Trigonal Ni4PbP10 from first principles

The starting structure is that of Cu4SnP10 (R3m), with Cu replaced by Ni, and Sn replaced by Pb.

Method
VASP relaxed the atoms and the lattice in PBE, with PBE PAW potentials (P, Ni_pv, Pb_d), a 520 eV cutoff, Gaussian smearing of 0.1 eV and 5×5×5 k-points along the computed cell's own vectors. The spins are collinear and spin–orbit coupling is left out, so no moment has an orbital part. An atom's moment is the part within a sphere round it, so the atoms' moments needn't add up to the cell's.

Computing times, on virtual CPUs of a shared Intel Xeon server
Method | k-points | Work | Runs | Total CPU time
PBE (VASP) | 5×5×5 | 1 cell of 15 atoms, relaxed | 5 | 99 min
A total includes any relaxation, mostly from another method's geometry, and further runs for band edges, spin states, other properties or references, whose cells and meshes can differ.

The PBE formation energy is against the pure elements, each relaxed by the same method, and has no fitted corrections. In a test on known compounds, such values lay typically 0.05 eV per atom from measured enthalpies, and over 0.18 in one case of ten. It doesn't show whether the crystal is stable against other compounds.

Structure
The crystal is trigonal, R3m (No. 160, hexagonal axes), with a = 7.068 Å, c = 17.740 Å. These and the sites are of the conventional cell, and the computed one has 15 atoms.

Element | Site | Position | Spin moment in PBE (μB)
P | 9b | 0.3438, 0.1719, 0.1635 | 0.00
P | 3a | 0, 0, 0.1205 | 0.00
P | 9b | 0.3389, 0.1695, 0.2898 | 0.00
P | 9b | 0.0130, 0.5065, 0.0053 | 0.00
Ni | 3a | 0, 0, 0.9990 | 0.00
Ni | 9b | 0.0378, 0.5189, 0.1283 | 0.00
Pb | 3a | 0, 0, 0.5753 | 0.00

Results
Net spin moment of the 15-atom cell: PBE gives 0.00 μB
Formation energy: PBE gives −0.136 eV/atom
Volume: PBE gives 17.06 Å³ per atom

In PBE the state given has no atom with a moment of 0.1 μB or more, and no gap or one of under 0.1 eV. Its spins started with sizes of 1.5 μB on Ni. The crystal was first relaxed from a start with parallel spins, and two other patterns of signs were then tried at that geometry. Both ended with much the same moments as the first. An order that wasn't tried may lie lower. The relaxation kept the symmetry of the atoms and their starting spins. Any distortions of under 0.02 Å were then averaged out.